Relaxed structures: Sc2TiGa9

In Sc2TiGa9, one Ga atom in 18 (site 4 of 4) was replaced by Al or Si. All runs used one cell of 24 atoms, in which the atoms and the lattice relaxed.

Sc2TiGa9 (P4/mmm), relaxed in r2SCAN:
{"group": "P4/mmm", "cell": {"a": 4.03, "c": 12.098}, "sites": [["Ga", "1c", 0.5, 0.5, 0], ["Ga", "2e", 0, 0.5, 0.5], ["Ga", "2h", 0.5, 0.5, 0.3315], ["Ga", "4i", 0, 0.5, 0.1613], ["Sc", "2g", 0, 0, 0.3294], ["Ti", "1a", 0, 0, 0]]}

Sc2TiGa9 (P4/mmm), relaxed in PBEsol:
{"group": "P4/mmm", "cell": {"a": 4.005, "c": 12.036}, "sites": [["Ga", "1c", 0.5, 0.5, 0], ["Ga", "2e", 0, 0.5, 0.5], ["Ga", "2h", 0.5, 0.5, 0.3314], ["Ga", "4i", 0, 0.5, 0.1615], ["Sc", "2g", 0, 0, 0.3295], ["Ti", "1a", 0, 0, 0]]}

Sc2TiGa9 (P4/mmm), relaxed in HSE06:
{"group": "P4/mmm", "cell": {"a": 4.045, "c": 12.133}, "sites": [["Ga", "1c", 0.5, 0.5, 0], ["Ga", "2e", 0, 0.5, 0.5], ["Ga", "2h", 0.5, 0.5, 0.3312], ["Ga", "4i", 0, 0.5, 0.1613], ["Sc", "2g", 0, 0, 0.3292], ["Ti", "1a", 0, 0, 0]]}

Al substituting for Ga (site 4 of 4) in Sc2TiGa9 (P4/mmm), 1 in 18, relaxed in r2SCAN:
24
Lattice="-4.0227 4.0332 0 -4.0227 -4.0332 0 4.0227 0 12.0948" pbc="T T T"
Ga -6.022 -2.017 0.014
Ga -2.024 -2.017 0.014
Al -4.023 -2.017 1.946
Ga -6.034 0 1.956
Ga -2.011 0 1.956
Ga -4.023 2.017 1.953
Ga -2.039 -2.017 3.98
Sc -4.023 0.022 4.01
Sc 0 -0.022 4.01
Ga -1.984 2.017 3.98
Ga 0 -2.017 6.054
Ga -2.011 0 6.051
Ga 2.011 0 6.051
Ga 0 2.017 6.058
Ga -2.012 -2.017 8.083
Sc -4.023 0 8.113
Sc 0 0 8.113
Ga -2.011 2.017 8.083
Ga 0 -2.017 10.134
Ga -2.011 0 10.141
Ga 2.011 0 10.141
Ga 0 2.017 10.147
Ti 0 0.009 12.076
Ti 0 4.025 12.076

Al substituting for Ga (site 4 of 4) in Sc2TiGa9 (P4/mmm), 1 in 18, relaxed in PBEsol:
24
Lattice="-3.998 4.0095 0 -3.998 -4.0095 0 3.998 0 12.0381" pbc="T T T"
Ga -5.986 -2.005 0.011
Ga -2.01 -2.005 0.011
Al -3.998 -2.005 1.939
Ga -5.997 0 1.948
Ga -1.999 0 1.948
Ga -3.998 2.005 1.946
Ga -2.023 -2.005 3.967
Sc -3.998 0.021 3.99
Sc 0 -0.021 3.99
Ga -1.975 2.005 3.967
Ga 0 -2.005 6.024
Ga -1.999 0 6.022
Ga 1.999 0 6.022
Ga 0 2.005 6.028
Ga -1.999 -2.005 8.047
Ga -1.999 2.005 8.047
Sc -3.998 0 8.073
Sc 0 0 8.073
Ga 0 -2.005 10.085
Ga -1.999 0 10.09
Ga 1.999 0 10.09
Ga 0 2.005 10.096
Ti 0 0.01 12.02
Ti 0 3.999 12.02

Al substituting for Ga (site 4 of 4) in Sc2TiGa9 (P4/mmm), 1 in 18, relaxed in HSE06:
24
Lattice="-4.0393 4.0482 0 -4.0393 -4.0482 0 4.0393 0 12.1212" pbc="T T T"
Ga -6.048 -2.024 0.012
Ga -2.031 -2.024 0.012
Al -4.039 -2.024 1.949
Ga -6.059 0 1.959
Ga -2.02 0 1.959
Ga -4.039 2.024 1.958
Ga -2.044 -2.024 3.99
Sc -4.039 0.017 4.013
Sc 0 -0.017 4.013
Ga -1.996 2.024 3.99
Ga 0 -2.024 6.064
Ga -2.02 0 6.063
Ga 2.02 0 6.063
Ga 0 2.024 6.071
Ga -2.02 -2.024 8.105
Sc -4.039 0 8.131
Sc 0 0 8.131
Ga -2.019 2.024 8.105
Ga 0 -2.024 10.158
Ga -2.02 0 10.164
Ga 2.02 0 10.164
Ga 0 2.024 10.171
Ti 0 0.006 12.106
Ti 0 4.042 12.106

Si substituting for Ga (site 4 of 4) in Sc2TiGa9 (P4/mmm), 1 in 18, relaxed in r2SCAN:
24
Lattice="-4.0421 4.0109 0 -4.0421 -4.0109 0 4.0421 0 12.0908" pbc="T T T"
Ti -4.042 -3.953 0.047
Ti -4.042 -0.058 0.047
Ga -6.039 2.005 0.004
Ga -2.045 2.005 0.004
Si -4.042 -2.005 1.917
Ga -4.042 2.005 1.948
Ga -6.063 0 1.952
Ga -2.021 0 1.952
Sc -4.042 -0.045 3.944
Sc 0 0.045 3.944
Ga -1.993 -2.005 4.008
Ga -2.049 2.005 4.008
Ga -6.063 0 6.038
Ga -2.021 0 6.038
Ga -4.042 2.005 6.028
Ga 0 2.005 6.046
Ga -2.02 -2.005 8.087
Sc -4.042 -0.001 8.109
Sc 0 0.001 8.109
Ga -2.022 2.005 8.087
Ga 0 -2.005 10.133
Ga -2.021 0 10.151
Ga 2.021 0 10.151
Ga 0 2.005 10.159

Si substituting for Ga (site 4 of 4) in Sc2TiGa9 (P4/mmm), 1 in 18, relaxed in PBEsol:
24
Lattice="-4.0256 3.9878 0 -4.0256 -3.9878 0 4.0256 0 12.0012" pbc="T T T"
Ti -4.026 -3.921 0.049
Ti -4.026 -0.066 0.049
Ga -6.011 1.994 0.007
Ga -2.041 1.994 0.007
Si -4.026 -1.994 1.913
Ga -6.038 0 1.939
Ga -2.013 0 1.939
Ga -4.026 1.994 1.932
Sc -4.026 -0.044 3.915
Sc 0 0.044 3.915
Ga -1.986 -1.994 3.971
Ga -2.04 1.994 3.971
Ga -6.038 0 5.992
Ga -2.013 0 5.992
Ga -4.026 1.994 5.982
Ga 0 1.994 6.001
Ga -2.012 -1.994 8.027
Sc -4.026 -0.001 8.048
Sc 0 0.001 8.048
Ga -2.013 1.994 8.027
Ga 0 -1.994 10.056
Ga -2.013 0 10.074
Ga 2.013 0 10.074
Ga 0 1.994 10.085

Si substituting for Ga (site 4 of 4) in Sc2TiGa9 (P4/mmm), 1 in 18, relaxed in HSE06:
24
Lattice="-4.0535 4.021 0 -4.0535 -4.021 0 4.0535 0 12.1509" pbc="T T T"
Ga -6.06 2.011 0.003
Ga -2.047 2.011 0.003
Ti -4.053 -3.964 0.053
Ti -4.053 -0.057 0.053
Si -4.053 -2.011 1.925
Ga -6.08 0 1.961
Ga -2.027 0 1.961
Ga -4.053 2.011 1.96
Ga -1.997 -2.011 4.026
Sc -4.053 -0.05 3.956
Sc 0 0.05 3.956
Ga -2.057 2.011 4.026
Ga -6.08 0 6.067
Ga -2.027 0 6.067
Ga -4.053 2.011 6.056
Ga 0 2.011 6.075
Ga -2.025 -2.011 8.131
Ga -2.029 2.011 8.131
Sc -4.053 -0.001 8.151
Sc 0 0.001 8.151
Ga 0 -2.011 10.185
Ga -2.027 0 10.203
Ga 2.027 0 10.203
Ga 0 2.011 10.208
